CsKAgBiI5Br (Imm2)

CsKAgBiI5Br was built from Cs2AgBiBr6 (Fm-3m) by replacing 50% of the Cs by K in an ordered pattern, then replacing 83.3% of the Br by I in an ordered pattern.

How was it computed?
VASP relaxed the cell in PBEsol, with PBE PAW potentials (K_sv, Br, Ag, I, Cs_sv, Bi_d), a 450 eV cutoff, Gaussian smearing of 0.02 eV. That geometry also served for the hybrid HSE06@PBE (GPAW).

Computing times, on virtual CPUs of a shared server
Method | k-points | One run
PBEsol (VASP) | 4×4×4 | not given
HSE06@PBE (GPAW) | 2×2×2 | 89 s on 4 CPUs
One run is the wall time to compute the 10-atom cell from scratch, at fixed geometry with those k-points, plus any analysis of its bands, orbitals and charges, which differs between methods.

A machine-learned potential finds that this structure, once disturbed, distorts and gains at least 33 meV per atom. Spin-orbit coupling is left out of the properties listed below, though the crystal holds Bi and I. The formation energy's elemental references include the Br2 molecule and the I2 molecule.

Where are the atoms?
The crystal is orthorhombic (Imm2). Its primitive cell in POSCAR format:
CsKAgBiI5Br
1.0
-5.7751 -4.2196 -4.1998
0 -8.4391 0
-5.7751 -4.2196 4.1998
I Br Ag K Cs Bi
5 1 1 1 1 1
Direct
0.7434 0.256 0.2556
0.2556 0.256 0.7434
0.2556 0.745 0.7434
0.2563 0.7437 0.2563
0.7434 0.745 0.2556
0.7472 0.2528 0.7472
0.5094 0.4906 0.5094
0.7459 0.7541 0.7459
0.2481 0.2519 0.2481
0.9952 0.0048 0.9952

What does the calculation predict?
Property | Method and value
Band gap (eV) | PBEsol gives 0.67, HSE06@PBE gives 1.39
Formation energy (eV/atom) | PBEsol gives −1.021
Volume per atom (Å³) | PBEsol gives 40.94
Harmonic-mean hole mass (m_e) | PBEsol gives 0.31

In PBEsol the gap is indirect; the valence edge is mainly I p and Ag d; the conduction edge is mainly Bi p and Ag s.

What is known of its stability?
At 0 K, the machine-learned potential PET-OMAD-S finds it unstable, with imaginary vibration at the zone centre (down to 31i cm⁻¹).